Computed properties of Bi3S3Se2 (I4/mmm)

Bi3S3Se2 was built from Bi3S3O2 (I4/mmm) by replacing O by Se.

The geometry is from rev-vdW-DF2 (VASP, 520 eV cutoff) under symmetry constraints. Values from r2SCAN+D3(BJ) (VASP) follow a separate relaxation.

Computing times, on virtual CPUs of a shared Intel Xeon server
Method | k-points | One run
rev-vdW-DF2 (VASP) | 7×7×7 | 2.8 min on 16 CPUs
r2SCAN+D3(BJ) (VASP) | 7×7×7 | 3.5 min on 16 CPUs
r2SCAN-L (VASP) | 7×7×7 | 4.4 min on 12 CPUs
HSE06+D3(BJ) (VASP) | 4×4×4 | 4.6 h on 16 CPUs
One run is the wall time to compute the 16-atom cell from scratch, at fixed geometry with those k-points, plus any analysis of its bands, orbitals and charges, which differs between methods.

An atom moved by 1.3 Å as the cell relaxed, so its bonds may not be those that it was built with. A machine-learned potential finds that this structure, once disturbed, distorts and gains at least 17 meV per atom. The formation energy's elemental references include the S8 molecule. The density of states is a broadened average over interpolated bands, and can be 20% or more from the value at the Fermi level itself. A review of the runs doubts the volume per atom, density of states and formation energy from LDA (SIESTA) and r2SCAN+D3(BJ) (VASP), as this method may have relaxed the cell to another structure than the given one.

Formation energy (eV/atom): rev-vdW-DF2 gives −0.154, r2SCAN+D3(BJ) gives −0.128
Volume per atom (Å³): rev-vdW-DF2 gives 25.27, r2SCAN+D3(BJ) gives 25.96
Density of states within 0.4 eV of E_F (states/eV per atom): rev-vdW-DF2 gives 0.48, r2SCAN+D3(BJ) gives 0.28

It has no band gap in rev-vdW-DF2, and the states at the Fermi level are mainly Bi p and Se p. Local-orbital LDA in the program SIESTA disagrees on the formation energy, giving −0.301 eV/atom.

data_Bi3S3Se2
_symmetry_space_group_name_H-M 'I4/mmm'
_symmetry_Int_Tables_number 139
_cell_length_a 4.297
_cell_length_b 4.297
_cell_length_c 43.787
_cell_angle_alpha 90
_cell_angle_beta 90
_cell_angle_gamma 90
loop_
_atom_site_label
_atom_site_fract_x
_atom_site_fract_y
_atom_site_fract_z
Se1 0 0.5 0.0918
S1 0 0 0.1564
S2 0 0 0.2888
S3 0 0 0.4761
Bi1 0 0 0.0477
Bi2 0 0 0.2158
Bi3 0 0 0.3549